Relaxed structures: NiSi

Biaxial strain was applied to NiSi in the (001) plane. Positive strain is tensile. The atoms and the rest of the lattice relaxed, so that the only stress is the imposed one.

NiSi (Pnma), relaxed in optB86b-vdW (VASP):
{"group": "Pnma", "cell": {"a": 5.172, "b": 3.348, "c": 5.588}, "sites": [["Ni", "4c", 0.0081, 0.25, 0.8119], ["Si", "4c", 0.1802, 0.25, 0.416]]}

NiSi (Pnma), relaxed in LAK (VASP):
{"group": "Pnma", "cell": {"a": 5.19, "b": 3.303, "c": 5.703}, "sites": [["Ni", "4c", 0.008, 0.25, 0.8114], ["Si", "4c", 0.1766, 0.25, 0.4225]]}

NiSi (Pnma), relaxed in HSE12s (our DFT code) (doubtful: it relaxed to a cell whose proportions differ from the given one's by over 8%):
{"group": "Pnma", "cell": {"a": 5.27, "b": 3.158, "c": 5.626}, "sites": [["Ni", "4c", 0.0052, 0.25, 0.8111], ["Si", "4c", 0.1822, 0.25, 0.4245]]}

NiSi (Pnma), +1.5% biaxial strain in the (001) plane, relaxed in r2SCAN (our DFT code):
{"group": "Pnma", "cell": {"a": 5.198, "b": 3.393, "c": 5.477}, "sites": [["Ni", "4c", 0.0072, 0.25, 0.8123], ["Si", "4c", 0.1787, 0.25, 0.4136]]}

NiSi (Pnma), +1.5% biaxial strain in the (001) plane, relaxed in optB86b-vdW (VASP):
{"group": "Pnma", "cell": {"a": 5.249, "b": 3.398, "c": 5.501}, "sites": [["Ni", "4c", 0.008, 0.25, 0.8129], ["Si", "4c", 0.1801, 0.25, 0.4129]]}

NiSi (Pnma), +1.5% biaxial strain in the (001) plane, relaxed in BEEF-vdW (VASP):
{"group": "Pnma", "cell": {"a": 5.287, "b": 3.383, "c": 5.57}, "sites": [["Ni", "4c", 0.0084, 0.25, 0.8133], ["Si", "4c", 0.1781, 0.25, 0.416]]}

NiSi (Pnma), +1.5% biaxial strain in the (001) plane, relaxed in LAK (VASP):
{"group": "Pnma", "cell": {"a": 5.267, "b": 3.353, "c": 5.614}, "sites": [["Ni", "4c", 0.0072, 0.25, 0.8128], ["Si", "4c", 0.1764, 0.25, 0.4196]]}

NiSi (Pnma), +1.5% biaxial strain in the (001) plane, relaxed in HSE06 (our DFT code):
{"group": "Pnma", "cell": {"a": 5.237, "b": 3.355, "c": 5.464}, "sites": [["Ni", "4c", 0.0072, 0.25, 0.8128], ["Si", "4c", 0.1806, 0.25, 0.4139]]}

NiSi (Pnma), +1.5% biaxial strain in the (001) plane, relaxed in HSE12s (our DFT code) (doubtful: it relaxed to a cell whose proportions differ from the given one's by over 8%):
{"group": "Pnma", "cell": {"a": 5.347, "b": 3.207, "c": 5.554}, "sites": [["Ni", "4c", 0.0048, 0.25, 0.8115], ["Si", "4c", 0.1824, 0.25, 0.4221]]}

NiSi (Pnma), +3% biaxial strain in the (001) plane, relaxed in r2SCAN (our DFT code):
{"group": "Pnma", "cell": {"a": 5.275, "b": 3.443, "c": 5.398}, "sites": [["Ni", "4c", 0.0065, 0.25, 0.8131], ["Si", "4c", 0.1786, 0.25, 0.4107]]}

NiSi (Pnma), +3% biaxial strain in the (001) plane, relaxed in PBEsol (our DFT code):
{"group": "Pnma", "cell": {"a": 5.266, "b": 3.456, "c": 5.333}, "sites": [["Ni", "4c", 0.009, 0.25, 0.8149], ["Si", "4c", 0.1788, 0.25, 0.4064]]}

NiSi (Pnma), +3% biaxial strain in the (001) plane, relaxed in optB86b-vdW (VASP):
{"group": "Pnma", "cell": {"a": 5.327, "b": 3.448, "c": 5.417}, "sites": [["Ni", "4c", 0.0077, 0.25, 0.8136], ["Si", "4c", 0.1801, 0.25, 0.4096]]}

NiSi (Pnma), +3% biaxial strain in the (001) plane, relaxed in BEEF-vdW (VASP):
{"group": "Pnma", "cell": {"a": 5.365, "b": 3.433, "c": 5.484}, "sites": [["Ni", "4c", 0.0082, 0.25, 0.8139], ["Si", "4c", 0.1782, 0.25, 0.4128]]}

NiSi (Pnma), +3% biaxial strain in the (001) plane, relaxed in LAK (VASP):
{"group": "Pnma", "cell": {"a": 5.345, "b": 3.402, "c": 5.525}, "sites": [["Ni", "4c", 0.0071, 0.25, 0.8138], ["Si", "4c", 0.1763, 0.25, 0.4164]]}

NiSi (Pnma), +3% biaxial strain in the (001) plane, relaxed in HSE06 (our DFT code):
{"group": "Pnma", "cell": {"a": 5.314, "b": 3.405, "c": 5.372}, "sites": [["Ni", "4c", 0.0066, 0.25, 0.8132], ["Si", "4c", 0.1816, 0.25, 0.4099]]}

NiSi (Pnma), +3% biaxial strain in the (001) plane, relaxed in HSE12s (our DFT code) (doubtful: it relaxed to a cell whose proportions differ from the given one's by over 8%):
{"group": "Pnma", "cell": {"a": 5.426, "b": 3.255, "c": 5.486}, "sites": [["Ni", "4c", 0.0042, 0.25, 0.8117], ["Si", "4c", 0.1829, 0.25, 0.4198]]}

NiSi (Pnma), +4.5% biaxial strain in the (001) plane, relaxed in r2SCAN (our DFT code):
{"group": "Pnma", "cell": {"a": 5.352, "b": 3.493, "c": 5.319}, "sites": [["Ni", "4c", 0.0056, 0.25, 0.8137], ["Si", "4c", 0.1785, 0.25, 0.4075]]}

NiSi (Pnma), +4.5% biaxial strain in the (001) plane, relaxed in PBEsol (our DFT code):
{"group": "Pnma", "cell": {"a": 5.343, "b": 3.506, "c": 5.241}, "sites": [["Ni", "4c", 0.0087, 0.25, 0.8157], ["Si", "4c", 0.1789, 0.25, 0.4023]]}

NiSi (Pnma), +4.5% biaxial strain in the (001) plane, relaxed in optB86b-vdW (VASP):
{"group": "Pnma", "cell": {"a": 5.404, "b": 3.498, "c": 5.334}, "sites": [["Ni", "4c", 0.0071, 0.25, 0.8143], ["Si", "4c", 0.1803, 0.25, 0.4062]]}

NiSi (Pnma), +4.5% biaxial strain in the (001) plane, relaxed in BEEF-vdW (VASP):
{"group": "Pnma", "cell": {"a": 5.443, "b": 3.483, "c": 5.396}, "sites": [["Ni", "4c", 0.0079, 0.25, 0.8146], ["Si", "4c", 0.1786, 0.25, 0.4091]]}

NiSi (Pnma), +4.5% biaxial strain in the (001) plane, relaxed in LAK (VASP):
{"group": "Pnma", "cell": {"a": 5.423, "b": 3.452, "c": 5.442}, "sites": [["Ni", "4c", 0.0062, 0.25, 0.814], ["Si", "4c", 0.1768, 0.25, 0.4133]]}

NiSi (Pnma), +4.5% biaxial strain in the (001) plane, relaxed in HSE06 (our DFT code):
{"group": "Pnma", "cell": {"a": 5.392, "b": 3.455, "c": 5.262}, "sites": [["Ni", "4c", 0.0062, 0.25, 0.8135], ["Si", "4c", 0.1828, 0.25, 0.4048]]}

NiSi (Pnma), +4.5% biaxial strain in the (001) plane, relaxed in HSE12s (our DFT code) (doubtful: it relaxed to a cell whose proportions differ from the given one's by over 8%):
{"group": "Pnma", "cell": {"a": 5.505, "b": 3.302, "c": 5.401}, "sites": [["Ni", "4c", 0.0037, 0.25, 0.8119], ["Si", "4c", 0.184, 0.25, 0.4165]]}

NiSi (Pnma), +4.5% biaxial strain in the (001) plane, relaxed in LDA (CP2K):
{"group": "Pnma", "cell": {"a": 5.281, "b": 3.477, "c": 5.18}, "sites": [["Ni", "4c", 0.0084, 0.25, 0.8162], ["Si", "4c", 0.1791, 0.25, 0.4015]]}

NiSi (Pnma), +4.5% biaxial strain in the (001) plane, other dimensions held, relaxed in r2SCAN (our DFT code):
{"group": "Pnma", "cell": {"a": 5.352, "b": 3.493, "c": 5.559}, "sites": [["Ni", "4c", 0.0032, 0.25, 0.8095], ["Si", "4c", 0.1811, 0.25, 0.414]]}

NiSi (Pnma), +4.5% biaxial strain in the (001) plane, other dimensions held, relaxed in PBEsol (our DFT code):
{"group": "Pnma", "cell": {"a": 5.343, "b": 3.506, "c": 5.503}, "sites": [["Ni", "4c", 0.0057, 0.25, 0.8115], ["Si", "4c", 0.1817, 0.25, 0.41]]}

NiSi (Pnma), +4.5% biaxial strain in the (001) plane, other dimensions held, relaxed in optB86b-vdW (VASP):
{"group": "Pnma", "cell": {"a": 5.404, "b": 3.498, "c": 5.588}, "sites": [["Ni", "4c", 0.0044, 0.25, 0.81], ["Si", "4c", 0.1832, 0.25, 0.4128]]}

NiSi (Pnma), +4.5% biaxial strain in the (001) plane, other dimensions held, relaxed in BEEF-vdW (VASP):
{"group": "Pnma", "cell": {"a": 5.443, "b": 3.483, "c": 5.657}, "sites": [["Ni", "4c", 0.0051, 0.25, 0.8105], ["Si", "4c", 0.1808, 0.25, 0.4159]]}

NiSi (Pnma), +4.5% biaxial strain in the (001) plane, other dimensions held, relaxed in LAK (VASP):
{"group": "Pnma", "cell": {"a": 5.423, "b": 3.452, "c": 5.703}, "sites": [["Ni", "4c", 0.0035, 0.25, 0.8097], ["Si", "4c", 0.1784, 0.25, 0.42]]}

NiSi (Pnma), +4.5% biaxial strain in the (001) plane, other dimensions held, relaxed in HSE06 (our DFT code):
{"group": "Pnma", "cell": {"a": 5.392, "b": 3.455, "c": 5.534}, "sites": [["Ni", "4c", 0.0036, 0.25, 0.8102], ["Si", "4c", 0.1838, 0.25, 0.4131]]}

NiSi (Pnma), +4.5% biaxial strain in the (001) plane, other dimensions held, relaxed in HSE12s (our DFT code) (doubtful: it relaxed to a cell whose proportions differ from the given one's by over 8%):
{"group": "Pnma", "cell": {"a": 5.505, "b": 3.302, "c": 5.625}, "sites": [["Ni", "4c", 0.0012, 0.25, 0.8088], ["Si", "4c", 0.1846, 0.25, 0.4215]]}
